Relaxed structures: Sc3CdC

In Sc3CdC, a fraction x of the Cd atoms was replaced by Mg. Every composition used one cell of 10 atoms with 2 of these sites, and the atoms and the lattice relaxed.

Sc3CdC (Pm-3m), relaxed in PBEsol (VASP):
{"group": "Pm-3m", "cell": {"a": 4.516}, "sites": [["C", "1b", 0.5, 0.5, 0.5], ["Cd", "1a", 0, 0, 0], ["Sc", "3c", 0, 0.5, 0.5]]}

Sc3MgC (Pm-3m), relaxed in PBEsol (VASP):
{"group": "Pm-3m", "cell": {"a": 4.573}, "sites": [["C", "1b", 0.5, 0.5, 0.5], ["Mg", "1a", 0, 0, 0], ["Sc", "3c", 0, 0.5, 0.5]]}
